Relaxed structures: HfZr2TiN4

The Ti and Zr atoms of HfZr2TiN4 were arranged in different patterns on the sites that they share. All patterns used one cell of 16 atoms with 6 of these sites, and the atoms and the lattice relaxed.

HfZr2TiN4 (Fmmm), relaxed in PBEsol (GPAW):
{"group": "Fmmm", "cell": {"a": 6.32, "b": 6.328, "c": 8.922}, "sites": [["Hf", "4a", 0, 0, 0], ["N", "8e", 0.25, 0.25, 0], ["N", "8i", 0, 0, 0.2513], ["Ti", "4b", 0, 0, 0.5], ["Zr", "8f", 0.25, 0.25, 0.25]]}

HfZr2TiN4 (F222), relaxed in PBEsol (GPAW):
{"group": "F222", "cell": {"a": 6.321, "b": 6.329, "c": 8.91}, "sites": [["Hf", "4a", 0, 0, 0], ["N", "8g", 0, 0, 0.2478], ["N", "8h", 0.25, 0.25, 0.5047], ["Ti", "4d", 0.25, 0.25, 0.75], ["Zr", "4b", 0, 0, 0.5], ["Zr", "4c", 0.25, 0.25, 0.25]]}
